Crystal record: In2Ga5N2Sb5 (Cm)

This crystal was derived from In2Ga5As2Sb5 (Cm; itself made from GaSb by substitution) by replacing As by N.

Method
PBEsol: plane-wave DFT (VASP), gave the structure
PET-OMAD-S: machine-learned potential, relaxed for itself

Computing times, on virtual CPUs of a shared server
Method | k-points | One run
PBEsol (VASP) | 6×6×3 | 3.5 min on 6 CPUs
PET-OMAD-S | n/a | under 1 s on 1 CPU
One run is the wall time to compute the 14-atom cell from scratch, at fixed geometry with those k-points, plus any analysis of its bands, orbitals and charges, which differs between methods.

An atom moved by 1.3 Å as the cell relaxed, so its bonds may not be those that it was built with. The cell's proportions changed by 57% as it relaxed.

Structure
data_In2Ga5N2Sb5
_symmetry_space_group_name_H-M 'Cm'
_symmetry_Int_Tables_number 8
_cell_length_a 18.702
_cell_length_b 3.035
_cell_length_c 11.129
_cell_angle_alpha 90
_cell_angle_beta 106.24
_cell_angle_gamma 90
loop_
_atom_site_label
_atom_site_fract_x
_atom_site_fract_y
_atom_site_fract_z
Ga1 0.0527 0 0.0272
Ga2 0.7075 0 0.0873
Ga3 0.3057 0 0.9319
Ga4 0.8185 0 0.5831
Ga5 0.3421 0 0.2572
N1 0.6055 0 0.992
N2 0.2692 0 0.0783
In1 0.5694 0 0.773
In2 0.0821 0 0.4403
Sb1 0.2014 0 0.6957
Sb2 0.7141 0 0.3388
Sb3 0.9149 0 0.8376
Sb4 0.4436 0 0.5167
Sb5 0.9733 0 0.191

Properties
Formation energy (eV/atom): PBEsol gives −0.021, PET-OMAD-S gives −0.017
Volume per atom (Å³): PBEsol gives 21.66, PET-OMAD-S gives 21.49
Bulk modulus (GPa): PET-OMAD-S gives 61

It has no band gap in PBEsol.

Stability
At 0 K, PET-OMAD-S finds it unstable, with imaginary vibration in a supercell of 56 atoms (down to 28i cm⁻¹).